Relaxed structures: Fe2O3

Films of Fe2O3 with (0001) faces were cut to different thicknesses. Each has the bulk's composition, and bare surfaces. The in-plane lattice was held at the bulk's, and all atoms relaxed.

The (0001) surface of Fe2O3 (R-3c), 4.4 Å film, spin-polarized, relaxed in PBEsol (doubtful):
10
Lattice="4.698 0 0 -2.349 4.0686 0 0 0 17.0795" pbc="T T F"
Fe 2.349 1.356 6.961
O 0.654 1.356 7.427
O -1.502 2.824 7.427
O 0.847 3.957 7.427
Fe 0 0 8.54
Fe 0 2.712 8.54
O -0.654 1.356 9.653
O 1.502 2.824 9.653
O -0.847 3.957 9.653
Fe 2.349 1.356 10.118

The (0001) surface of Fe2O3 (R-3c), 6.6 Å film, spin-polarized, relaxed in PBEsol:
15
Lattice="4.698 0 0 -2.349 4.0686 0 0 0 19.2778" pbc="T T F"
Fe 2.349 1.356 7.066
O 0.583 1.329 7.395
O -1.489 2.899 7.395
O 0.906 3.909 7.395
Fe 0 2.712 8.431
Fe 0 0 8.569
O -0.77 1.379 9.639
O 1.54 2.712 9.639
O -0.77 4.046 9.639
Fe 2.349 1.356 10.709
Fe 0 2.712 10.847
O 2.932 0.027 11.882
O 0.906 1.516 11.882
O 3.209 2.526 11.882
Fe 0 0 12.212
